Relaxed structures: CdZnS2

In CdZnS2, one Zn atom in 9 was replaced by Mg or Al. All runs used one cell of 36 atoms, in which the atoms and the lattice relaxed.

CdZnS2 (P3m1), relaxed in PW91 (SIESTA):
{"group": "P3m1", "cell": {"a": 3.992, "c": 6.582}, "sites": [["Cd", "1a", 0, 0, 0.5063], ["S", "1a", 0, 0, 0.8931], ["S", "1b", "1/3", "2/3", 0.3555], ["Zn", "1b", "1/3", "2/3", 0.9991]]}

Mg substituting for Zn in CdZnS2 (P3m1), 1 in 9, relaxed in r2SCAN (VASP):
{"group": "R3m", "cell": {"a": 11.94, "c": 19.759}, "sites": [["Cd", "9b", 0.1093, 0.5546, 0.0546], ["Cd", "9b", 0.1101, 0.5551, 0.7186], ["Cd", "9b", 0.1111, 0.2222, 0.7198], ["Mg", "3a", 0, 0, 0.223], ["S", "3a", 0, 0, 0.1007], ["S", "3a", 0, 0, 0.4371], ["S", "3a", 0, 0, 0.7706], ["S", "9b", 0.1035, 0.5517, 0.9263], ["S", "9b", 0.1108, 0.5554, 0.5904], ["S", "9b", 0.111, 0.222, 0.5913], ["S", "18c", 0.0011, 0.3341, 0.7711], ["Zn", "3a", 0, 0, 0.5552], ["Zn", "3a", 0, 0, 0.8886], ["Zn", "18c", 0.0007, 0.3348, 0.2222]]}

Mg substituting for Zn in CdZnS2 (P3m1), 1 in 9, relaxed in PBE (GPAW):
{"group": "R3m", "cell": {"a": 12.045, "c": 19.863}, "sites": [["Cd", "9b", 0.1093, 0.5546, 0.7214], ["Cd", "9b", 0.1102, 0.5551, 0.3858], ["Cd", "9b", 0.1111, 0.2222, 0.387], ["Mg", "3a", 0, 0, 0.8896], ["S", "3a", 0, 0, 0.1029], ["S", "3a", 0, 0, 0.4367], ["S", "3a", 0, 0, 0.7668], ["S", "9b", 0.1037, 0.5518, 0.593], ["S", "9b", 0.1108, 0.5554, 0.2574], ["S", "9b", 0.1109, 0.2218, 0.2583], ["S", "18c", 0.0009, 0.334, 0.4371], ["Zn", "3a", 0, 0, 0.2216], ["Zn", "3a", 0, 0, 0.5554], ["Zn", "18c", 0.0007, 0.3351, 0.8889]]}

Mg substituting for Zn in CdZnS2 (P3m1), 1 in 9, relaxed in PW91 (SIESTA):
{"group": "R3m", "cell": {"a": 12.022, "c": 19.785}, "sites": [["Cd", "9b", 0.1096, 0.5548, 0.3853], ["Cd", "9b", 0.1098, 0.5549, 0.7217], ["Cd", "9b", 0.111, 0.5555, 0.0537], ["Mg", "3a", 0, 0, 0.8895], ["S", "3a", 0, 0, 0.1036], ["S", "3a", 0, 0, 0.4366], ["S", "3a", 0, 0, 0.7657], ["S", "9b", 0.102, 0.551, 0.5931], ["S", "9b", 0.1108, 0.5554, 0.2567], ["S", "9b", 0.111, 0.222, 0.258], ["S", "18c", 0.001, 0.3341, 0.4372], ["Zn", "3a", 0, 0, 0.2226], ["Zn", "3a", 0, 0, 0.5556], ["Zn", "18c", 0.0007, 0.3352, 0.8893]]}

Al substituting for Zn in CdZnS2 (P3m1), 1 in 9, relaxed in r2SCAN (VASP):
{"group": "R3m", "cell": {"a": 11.944, "c": 19.82}, "sites": [["Al", "3a", 0, 0, 0.2235], ["Cd", "9b", 0.1102, 0.5551, 0.7199], ["Cd", "9b", 0.1107, 0.2213, 0.7189], ["Cd", "9b", 0.111, 0.2219, 0.3876], ["S", "3a", 0, 0, 0.109], ["S", "3a", 0, 0, 0.438], ["S", "3a", 0, 0, 0.7709], ["S", "9b", 0.1077, 0.2154, 0.2573], ["S", "9b", 0.1105, 0.2209, 0.9252], ["S", "9b", 0.1111, 0.2221, 0.5908], ["S", "18c", 0, 0.3341, 0.4374], ["Zn", "3a", 0, 0, 0.5556], ["Zn", "3a", 0, 0, 0.8886], ["Zn", "18c", 0.0039, 0.3366, 0.5549]]}

Al substituting for Zn in CdZnS2 (P3m1), 1 in 9, relaxed in PBE (GPAW):
{"group": "R3m", "cell": {"a": 12.06, "c": 19.909}, "sites": [["Al", "3a", 0, 0, 0.89], ["Cd", "9b", 0.1096, 0.5548, 0.3872], ["Cd", "9b", 0.1107, 0.2213, 0.3861], ["Cd", "9b", 0.1108, 0.2215, 0.0545], ["S", "3a", 0, 0, 0.1041], ["S", "3a", 0, 0, 0.4368], ["S", "3a", 0, 0, 0.7745], ["S", "9b", 0.1079, 0.2157, 0.924], ["S", "9b", 0.1104, 0.2208, 0.5922], ["S", "9b", 0.1111, 0.2221, 0.2578], ["S", "18c", 0.0003, 0.334, 0.1033], ["Zn", "3a", 0, 0, 0.2226], ["Zn", "3a", 0, 0, 0.5554], ["Zn", "18c", 0.004, 0.3366, 0.2217]]}

Al substituting for Zn in CdZnS2 (P3m1), 1 in 9, relaxed in PW91 (SIESTA):
{"group": "R3m", "cell": {"a": 12.041, "c": 19.808}, "sites": [["Al", "3a", 0, 0, 0.225], ["Cd", "9b", 0.1097, 0.5548, 0.7206], ["Cd", "9b", 0.1105, 0.2211, 0.3877], ["Cd", "9b", 0.1109, 0.2218, 0.7194], ["S", "3a", 0, 0, 0.1072], ["S", "3a", 0, 0, 0.4379], ["S", "3a", 0, 0, 0.7697], ["S", "9b", 0.1101, 0.2203, 0.925], ["S", "9b", 0.1107, 0.2215, 0.2572], ["S", "9b", 0.1111, 0.2221, 0.5906], ["S", "18c", 0.0002, 0.3328, 0.7699], ["Zn", "3a", 0, 0, 0.5565], ["Zn", "3a", 0, 0, 0.8884], ["Zn", "18c", 0.004, 0.3363, 0.5554]]}
